Relaxed structures: MnCoNi6

A uniaxial stress strained MnCoNi6 along [001]. Positive strain is tensile. The atoms and the rest of the lattice relaxed, so that the only stress is the imposed one.

MnCoNi6 (P4/mmm), -3% uniaxial strain along [001], spin-polarized, relaxed in PBE (VASP):
{"group": "P4/mmm", "cell": {"a": 3.586, "c": 6.899}, "sites": [["Co", "1a", 0, 0, 0], ["Mn", "1b", 0, 0, 0.5], ["Ni", "1c", 0.5, 0.5, 0], ["Ni", "1d", 0.5, 0.5, 0.5], ["Ni", "4i", 0, 0.5, 0.244]]}

MnCoNi6 (P4/mmm), +1.5% uniaxial strain along [001], spin-polarized, relaxed in PBE (VASP):
{"group": "P4/mmm", "cell": {"a": 3.526, "c": 7.219}, "sites": [["Co", "1a", 0, 0, 0], ["Mn", "1b", 0, 0, 0.5], ["Ni", "1c", 0.5, 0.5, 0], ["Ni", "1d", 0.5, 0.5, 0.5], ["Ni", "4i", 0, 0.5, 0.244]]}

MnCoNi6 (P4/mmm), +3% uniaxial strain along [001], spin-polarized, relaxed in PBE (VASP):
{"group": "P4/mmm", "cell": {"a": 3.509, "c": 7.326}, "sites": [["Co", "1a", 0, 0, 0], ["Mn", "1b", 0, 0, 0.5], ["Ni", "1c", 0.5, 0.5, 0], ["Ni", "1d", 0.5, 0.5, 0.5], ["Ni", "4i", 0, 0.5, 0.244]]}

MnCoNi6 (P4/mmm), +3% uniaxial strain along [001], other dimensions held, spin-polarized, relaxed in PBE (VASP):
{"group": "P4/mmm", "cell": {"a": 3.544, "c": 7.326}, "sites": [["Co", "1a", 0, 0, 0], ["Mn", "1b", 0, 0, 0.5], ["Ni", "1c", 0.5, 0.5, 0], ["Ni", "1d", 0.5, 0.5, 0.5], ["Ni", "4i", 0, 0.5, 0.2436]]}
